Relaxed structures: YCo2SiP

In YCo2SiP, one P atom in 5 was replaced by C or S. All runs used one cell of 25 atoms, in which the atoms and the lattice relaxed.

C substituting for P in YCo2SiP (I4mm), 1 in 5, spin-polarized, relaxed in PBEsol:
{"group": "I4", "cell": {"a": 8.4, "c": 9.461}, "sites": [["C", "2a", 0, 0, 0.0342], ["Co", "4b", 0, 0.5, 0.1458], ["Co", "8c", 0.0952, 0.1893, 0.1372], ["Co", "8c", 0.0998, 0.1992, 0.649], ["P", "8c", 0.101, 0.7005, 0.5244], ["Si", "2a", 0, 0, 0.7831], ["Si", "8c", 0.0981, 0.703, 0.2721], ["Y", "2a", 0, 0, 0.404], ["Y", "8c", 0.099, 0.702, 0.902]]}

C substituting for P in YCo2SiP (I4mm), 1 in 5, spin-polarized, relaxed in r2SCAN (doubtful):
{"group": "I4", "cell": {"a": 8.619, "c": 9.412}, "sites": [["C", "2a", 0, 0, 0.082], ["Co", "4b", 0, 0.5, 0.1446], ["Co", "8c", 0.0953, 0.1888, 0.1431], ["Co", "8c", 0.1015, 0.203, 0.6423], ["P", "8c", 0.1025, 0.6983, 0.5272], ["Si", "2a", 0, 0, 0.7574], ["Si", "8c", 0.0988, 0.6995, 0.2687], ["Y", "2a", 0, 0, 0.4026], ["Y", "8c", 0.0988, 0.7036, 0.8987]]}

S substituting for P in YCo2SiP (I4mm), 1 in 5, spin-polarized, relaxed in PBEsol:
{"group": "I4", "cell": {"a": 8.507, "c": 9.477}, "sites": [["Co", "4b", 0, 0.5, 0.1463], ["Co", "8c", 0.0996, 0.1983, 0.1459], ["Co", "8c", 0.1003, 0.2014, 0.6459], ["P", "8c", 0.1005, 0.6994, 0.5259], ["S", "2a", 0, 0, 0.0248], ["Si", "2a", 0, 0, 0.7652], ["Si", "8c", 0.0993, 0.7001, 0.2732], ["Y", "2a", 0, 0, 0.4027], ["Y", "8c", 0.1, 0.7004, 0.9006]]}

S substituting for P in YCo2SiP (I4mm), 1 in 5, spin-polarized, relaxed in r2SCAN (doubtful):
{"group": "I4", "cell": {"a": 8.664, "c": 9.409}, "sites": [["Co", "4b", 0, 0.5, 0.1465], ["Co", "8c", 0.0996, 0.1986, 0.1465], ["Co", "8c", 0.1006, 0.2015, 0.6459], ["P", "8c", 0.1005, 0.6992, 0.5293], ["S", "2a", 0, 0, 0.0288], ["Si", "2a", 0, 0, 0.7604], ["Si", "8c", 0.0995, 0.6998, 0.2706], ["Y", "2a", 0, 0, 0.4024], ["Y", "8c", 0.1, 0.7, 0.8995]]}
